Tetragonal Ba4MgIn from first principles

The starting structure is a calculated one from the Alexandria database (agm005861129).

Method
Our DFT code relaxed the cell in r2SCAN, with our DFT code's soft PAW datasets, plane waves to 500 eV, Gaussian smearing of 0.1 eV. That geometry also served for the hybrid HSE06 (our DFT code). A copy was also relaxed with PBEsol (our DFT code) and the machine-learned potential PET-MAD-S 1.6.

Computing times, on virtual CPUs of a shared AMD EPYC server
Method | k-points | One run
r2SCAN (our DFT code) | 9×9×3 | 41 s on 1 CPU
r2SCAN (VASP) | 9×9×3 | not given
PBEsol (our DFT code) | 9×9×3 | 24 s on 1 CPU
r2SCAN+SOC (our DFT code) | 9×9×3 | 50 s on 2 CPUs
HSE06 (our DFT code) | 9×9×3 | 74 s on 8 CPUs
PET-MAD-S 1.6 | n/a | under 1 s on 1 CPU
One run is the wall time to compute the 6-atom cell from scratch, at fixed geometry with those k-points, plus any analysis of its bands, orbitals and charges, which differs between methods.

HSE06 tends to make a metal's bands too wide and its moments too large, so a GGA is often nearer to measurement. The density of states is a broadened average over interpolated bands, and can be 20% or more from the value at the Fermi level itself.

Properties
Property | Method and value
Formation energy (eV/atom) | r2SCAN gives −0.230, PBEsol gives −0.192, PET-MAD-S 1.6 gives −0.228
Volume per atom (Å³) | r2SCAN gives 49.22, PBEsol gives 45.23, PET-MAD-S 1.6 gives 48.37
Bulk modulus (GPa) | PBEsol gives 14, PET-MAD-S 1.6 gives 13
Density of states at E_F (states/eV per atom) | r2SCAN gives 0.76, HSE06 gives 0.66, PBEsol gives 0.86
Shear modulus (GPa) | PBEsol gives 10, PET-MAD-S 1.6 gives 9
Debye temperature from elasticity (K) | PBEsol gives 140, PET-MAD-S 1.6 gives 137
Highest phonon at Γ (cm⁻¹) | PBEsol gives 164, PET-MAD-S 1.6 gives 157

It has no band gap in r2SCAN. It has none in HSE06 either. With 12×12×4 k-points in place of 9×9×3, r2SCAN gives a density of states at E_F of 0.84 states/eV per atom.

Stability
At 0 K, PBEsol finds no imaginary vibration at the zone centre.

Structure
Tetragonal, P4/mmm (No. 123), with a = 4.347 Å, c = 15.631 Å
Mg 1a (0, 0, 0)
In 1d (1/2, 1/2, 1/2)
Ba 2g (0, 0, 0.3745), 2h (1/2, 1/2, 0.1362)